Computed properties of WTeReS9 (P3m1)

This crystal was built from W2MoO9 (P-3m1; itself made from WO3 by substitution) by replacing Mo by Re, then replacing 50% of the W by Te in an ordered pattern, then replacing O by S.

We optimised the atoms and lattice with plane-wave PBEsol in VASP, keeping the symmetry.

Computing times, on virtual CPUs of a shared server
Method | k-points | One run
PBEsol (VASP) | 5×5×4 | 2.3 min on 6 CPUs
One run is the wall time to compute the 12-atom cell from scratch, at fixed geometry with those k-points, plus any analysis of its bands, orbitals and charges, which differs between methods.

An atom moved by 0.9 Å as the cell relaxed, so its bonds may not be those that it was built with. A machine-learned potential finds that this structure, once disturbed, distorts and gains at least 220 meV per atom. The density of states is a broadened average over interpolated bands, and can be 20% or more from the value at the Fermi level itself. The formation energy's elemental references include the S8 molecule. A review of the runs doubts the density of states, as the average over energy may be far from the value at the Fermi level itself, and can even change the other way.

data_WTeReS9
_symmetry_space_group_name_H-M 'P3m1'
_symmetry_Int_Tables_number 156
_cell_length_a 6.735
_cell_length_b 6.735
_cell_length_c 8.749
_cell_angle_alpha 90
_cell_angle_beta 90
_cell_angle_gamma 120
loop_
_atom_site_label
_atom_site_fract_x
_atom_site_fract_y
_atom_site_fract_z
S1 0.5043 0.0086 0.0389
S2 0.2553 0.1276 0.6758
S3 0.1724 0.3449 0.3495
Re1 0 0 0.4409
Te1 0.6667 0.3333 0.7315
W1 0.3333 0.6667 0.1349

Property | PBEsol
Formation energy (eV/atom) | 0.196
Volume per atom (Å³) | 28.64
Density of states within 0.4 eV of E_F (states/eV per atom) | 0.47

It has no band gap in PBEsol, and the states at the Fermi level are mainly S p. The machine-learned potential PET-OMAD-S has no result, as it relaxes the crystal to another structure.

In PBEsol it is unstable against its elements.